Relaxed structures: MgRh2

The outermost plane of Mg on both faces of a (10-10) film of MgRh2 was replaced by Al, Cd or In. The film has 36 atoms in its cell. They relaxed, at the in-plane lattice that an earlier step gave it.

A (10-10) film of MgRh2, about 13 Å thick, relaxed in PBEsol:
36
Lattice="5.0855 0 0 0 8.315 0 0 0 24.8245" pbc="T T F"
Rh 2.543 2.079 6.49
Mg 0 0.495 6.804
Mg 0 3.662 6.804
Rh 1.214 6.236 7.321
Rh 3.871 6.236 7.321
Rh 2.543 0.01 8.041
Rh 2.543 4.147 8.041
Rh 1.252 2.079 8.761
Rh 3.833 2.079 8.761
Mg 0 4.758 9.534
Rh 2.543 6.236 9.503
Mg 0 7.715 9.534
Rh 0 2.079 10.885
Mg 2.543 0.563 10.953
Mg 2.543 3.594 10.953
Rh 1.301 6.236 11.652
Rh 3.785 6.236 11.652
Rh 0 0 12.412
Rh 0 4.157 12.412
Rh 1.301 2.079 13.172
Rh 3.785 2.079 13.172
Mg 2.543 4.721 13.871
Rh 0 6.236 13.939
Mg 2.543 7.752 13.871
Mg 0 0.6 15.291
Rh 2.543 2.079 15.321
Mg 0 3.557 15.291
Rh 1.252 6.236 16.064
Rh 3.833 6.236 16.064
Rh 2.543 4.168 16.783
Rh 2.543 8.305 16.783
Rh 1.214 2.079 17.504
Rh 3.871 2.079 17.504
Mg 0 4.653 18.021
Mg 0 7.82 18.021
Rh 2.543 6.236 18.334

A (10-10) film of MgRh2, about 13 Å thick, with Al for the outermost Mg, relaxed in PBEsol:
36
Lattice="5.0855 0 0 0 8.315 0 0 0 24.8444" pbc="T T F"
Rh 2.543 2.079 6.463
Al 0 0.507 7.043
Al 0 3.651 7.043
Rh 1.2 6.236 7.315
Rh 3.885 6.236 7.315
Rh 2.543 0.002 7.995
Rh 2.543 4.156 7.995
Rh 1.252 2.079 8.742
Rh 3.834 2.079 8.742
Rh 2.543 6.236 9.505
Mg 0 4.781 9.604
Mg 0 7.691 9.604
Rh 0 2.079 10.884
Mg 2.543 0.552 10.96
Mg 2.543 3.606 10.96
Rh 1.306 6.236 11.672
Rh 3.78 6.236 11.672
Rh 0 0 12.422
Rh 0 4.157 12.422
Rh 1.306 2.079 13.172
Rh 3.78 2.079 13.172
Mg 2.543 4.709 13.885
Mg 2.543 7.763 13.885
Rh 0 6.236 13.96
Mg 0 0.624 15.24
Mg 0 3.534 15.24
Rh 2.543 2.079 15.34
Rh 1.252 6.236 16.102
Rh 3.834 6.236 16.102
Rh 2.543 4.159 16.85
Rh 2.543 8.313 16.85
Rh 1.2 2.079 17.53
Rh 3.885 2.079 17.53
Al 0 4.664 17.802
Al 0 7.808 17.802
Rh 2.543 6.236 18.382

A (10-10) film of MgRh2, about 13 Å thick, with Cd for the outermost Mg, relaxed in PBEsol:
36
Lattice="5.0855 0 0 0 8.315 0 0 0 24.8444" pbc="T T F"
Rh 2.543 2.079 6.514
Cd 0 0.502 6.762
Cd 0 3.656 6.762
Rh 1.221 6.236 7.308
Rh 3.865 6.236 7.308
Rh 2.543 0.01 8.052
Rh 2.543 4.148 8.052
Rh 1.259 2.079 8.806
Rh 3.826 2.079 8.806
Mg 0 4.753 9.511
Rh 2.543 6.236 9.505
Mg 0 7.719 9.511
Rh 0 2.079 10.914
Mg 2.543 0.563 10.962
Mg 2.543 3.595 10.962
Rh 1.299 6.236 11.647
Rh 3.786 6.236 11.647
Rh 0 0 12.422
Rh 0 4.157 12.422
Rh 1.299 2.079 13.197
Rh 3.786 2.079 13.197
Mg 2.543 4.72 13.883
Rh 0 6.236 13.931
Mg 2.543 7.752 13.883
Mg 0 0.596 15.334
Rh 2.543 2.079 15.339
Mg 0 3.562 15.334
Rh 1.259 6.236 16.038
Rh 3.826 6.236 16.038
Rh 2.543 4.167 16.792
Rh 2.543 8.305 16.792
Rh 1.221 2.079 17.536
Rh 3.865 2.079 17.536
Cd 0 4.659 18.083
Cd 0 7.813 18.083
Rh 2.543 6.236 18.33

A (10-10) film of MgRh2, about 13 Å thick, with In for the outermost Mg, relaxed in PBEsol:
36
Lattice="5.0855 0 0 0 8.315 0 0 0 24.8444" pbc="T T F"
Rh 2.543 2.079 6.48
In 0 0.485 6.702
In 0 3.673 6.702
Rh 1.215 6.236 7.299
Rh 3.87 6.236 7.299
Rh 2.543 0.003 8.051
Rh 2.543 4.154 8.051
Rh 1.251 2.079 8.777
Rh 3.835 2.079 8.777
Mg 0 4.756 9.535
Rh 2.543 6.236 9.51
Mg 0 7.716 9.535
Rh 0 2.079 10.906
Mg 2.543 0.562 10.957
Mg 2.543 3.595 10.957
Rh 1.302 6.236 11.658
Rh 3.783 6.236 11.658
Rh 0 0 12.422
Rh 0 4.157 12.422
Rh 1.302 2.079 13.187
Rh 3.783 2.079 13.187
Mg 2.543 4.72 13.888
Rh 0 6.236 13.938
Mg 2.543 7.753 13.888
Mg 0 0.599 15.309
Rh 2.543 2.079 15.334
Mg 0 3.559 15.309
Rh 1.251 6.236 16.067
Rh 3.835 6.236 16.067
Rh 2.543 4.161 16.793
Rh 2.543 8.312 16.793
Rh 1.215 2.079 17.545
Rh 3.87 2.079 17.545
In 0 4.642 18.143
In 0 7.83 18.143
Rh 2.543 6.236 18.364
